Crystal record: LuAuOS (Cmme)

LuAuOS was built from LaAuOS (Cmme) by replacing La by Lu.

How was it computed?
The geometry is from PBEsol (VASP, 520 eV cutoff) under symmetry constraints. Single-point runs followed with the hybrid HSE06 (VASP). Values from the machine-learned potential SevenNet-0 and r2SCAN (VASP) follow a separate relaxation.

Computing times, on virtual CPUs of a shared Intel Xeon server
Method | k-points | One run
PBEsol (VASP) | 10×10×5 | 1.7 min on 8 CPUs
r2SCAN (VASP) | 10×10×5 | 1.9 min on 16 CPUs
mBEEF (VASP) | 10×10×5 | 4 min on 4 CPUs
HSE06 (VASP) | 6×6×3 | 46 min on 16 CPUs
SevenNet-0 | n/a | under 1 s on 1 CPU
One run is the wall time to compute the 8-atom cell from scratch, at fixed geometry with those k-points, plus any analysis of its bands, orbitals and charges, which differs between methods.

The formation energy's elemental references include the S8 molecule.

Where are the atoms?
data_LuAuOS
_symmetry_space_group_name_H-M 'Cmme'
_symmetry_Int_Tables_number 67
_cell_length_a 5.458
_cell_length_b 5.464
_cell_length_c 8.908
_cell_angle_alpha 90
_cell_angle_beta 90
_cell_angle_gamma 90
loop_
_atom_site_label
_atom_site_fract_x
_atom_site_fract_y
_atom_site_fract_z
O1 0.25 0 0.5
S1 0 0.25 0.22
Lu1 0 0.25 0.6202
Au1 0.25 0.25 0

Lu has 4 O at 2.21 Å.

What does the calculation predict?
Property | PBEsol | HSE06 | SevenNet-0 | r2SCAN
Band gap (eV) | 0.10 | 0.78 | n/a | 0.58
Formation energy (eV/atom) | −1.913 | n/a | −1.929 | −2.088
Volume per atom (Å³) | 16.60 | n/a | 17.09 | 17.12
Bulk modulus (GPa) | n/a | n/a | 93 | n/a

The PBEsol gap is so narrow that the bands may be crossed or inverted.

What is known of its stability?
At 0 K, SevenNet-0 finds no imaginary vibration in a supercell of 32 atoms.